Orthorhombic HfZr3Ni4Au2 from first principles

HfZr3Ni4Au2 was built from Hf2Ni2Au (P4/mbm) by replacing 75% of the Hf by Zr in an ordered pattern.

How was it computed?
We optimised the atoms and lattice with plane-wave r2SCAN in VASP, keeping the symmetry. For comparison we relaxed it with PBEsol (VASP) and the machine-learned potential PET-OMat-S.

Computing times, on virtual CPUs of a shared Intel Xeon server
Method | k-points | One run
r2SCAN (VASP) | 5×5×9 | not given
r2SCAN (GPAW) | 5×5×9 | 6.5 min on 8 CPUs
PBEsol (VASP) | 5×5×9 | not given
PET-OMat-S | n/a | under 1 s on 1 CPU
One run is the wall time to compute the 10-atom cell from scratch, at fixed geometry with those k-points, plus any analysis of its bands, orbitals and charges, which differs between methods.

The properties listed below are for a state with no moment on Ni. The density of states is a broadened average over interpolated bands, and can be 20% or more from the value at the Fermi level itself.

Where are the atoms?
The crystal is orthorhombic (Amm2). Its primitive cell in POSCAR format:
HfZr3Ni4Au2
1.0
6.9772 0.0028 0
0.0028 6.9772 0
0 0 3.3104
Ni Zr Hf Au
4 3 1 2
Direct
0.375 0.8777 0.5
0.6223 0.125 0.5
0.1255 0.3745 0.5
0.8761 0.6239 0.5
0.1741 0.673 0
0.827 0.3259 0
0.6728 0.8272 0
0.3272 0.1728 0
0.0008 0.0007 0.5
0.4993 0.4992 0.5

What does the calculation predict?
Method | Formation energy (eV/atom) | Volume per atom (Å³) | Bulk modulus (GPa) | Density of states within 0.4 eV of E_F (states/eV per atom)
r2SCAN | −0.588 | 16.12 | n/a | 0.63
PBEsol | −0.601 | 15.79 | n/a | 0.67
PET-OMat-S | −0.585 | 16.41 | 151 | n/a

It has no band gap in r2SCAN.

What is known of its stability?
At 0 K, PET-OMat-S finds it unstable, with imaginary vibration in a supercell of 40 atoms (down to 45i cm⁻¹).